Computed properties of Pd5PtCu4 (P2/m)

Pd5PtCu4 was built from Ni3Cu2 (R-3m) by replacing Ni by Pd, then replacing Pd by Pt, then replacing 83.3% of the Pt by Pd in an ordered pattern.

How was it computed?
Our DFT code relaxed the cell in PBEsol, with our DFT code's soft PAW datasets, plane waves to 420 eV, Gaussian smearing of 0.1 eV. That geometry also served for r2SCAN (VASP). A copy was also relaxed with the hybrid HSE06 (our DFT code) and the machine-learned potential PET-OMat-S.

Computing times, on virtual CPUs of a shared AMD EPYC server
Method | k-points | One run
PBEsol (our DFT code) | 12×7×3 | 68 s on 1 CPU
r2SCAN (VASP) | 12×7×3 | not given
MS1 (VASP) | 12×7×3 | not given
HISS (our DFT code) | 11×7×3 | 73 s on 8 CPUs
HSE06 (our DFT code) | 11×7×3 | 62 s on 8 CPUs
PET-OMat-S | n/a | under 1 s on 1 CPU
One run is the wall time to compute the 10-atom cell from scratch, at fixed geometry with those k-points, plus any analysis of its bands, orbitals and charges, which differs between methods.

HSE06 tends to make a metal's bands too wide and its moments too large, so a GGA is often nearer to measurement. The density of states is a broadened average over interpolated bands, and can be 20% or more from the value at the Fermi level itself. A review of the runs doubts the density of states from HISS (our DFT code) and HSE06 (our DFT code), as the k-mesh, or the interpolation on it, may be too coarse.

What does the calculation predict?
Property | PBEsol | HSE06 | PET-OMat-S | r2SCAN
Formation energy (eV/atom) | −0.032 | −0.079 | −0.047 | n/a
Volume per atom (Å³) | 13.46 | 13.90 | 14.09 | n/a
Bulk modulus (GPa) | n/a | n/a | 163 | n/a
Density of states within 0.4 eV of E_F (states/eV per atom) | 0.89 | 0.61 | n/a | 0.81

It has no band gap in PBEsol, and the states at the Fermi level are mainly Pd d. It has none in HISS or HSE06 either.

What is known of its stability?
At 0 K, PET-OMat-S finds no imaginary vibration in a supercell of 80 atoms.

Where are the atoms?
The crystal is monoclinic (P2/m). Its primitive cell in POSCAR format:
Pd5PtCu4
1.0
2.693 0 0
0 -4.6562 -0.0014
0 1.5488 -10.7327
Pt Pd Cu
1 5 4
Direct
0 0 0
0.5 0.5 0
0.5 0.0943 0.7846
0 0.5942 0.7841
0.5 0.9057 0.2154
0 0.4058 0.2159
0 0.8036 0.4097
0.5 0.3031 0.4101
0 0.1964 0.5903
0.5 0.6969 0.5899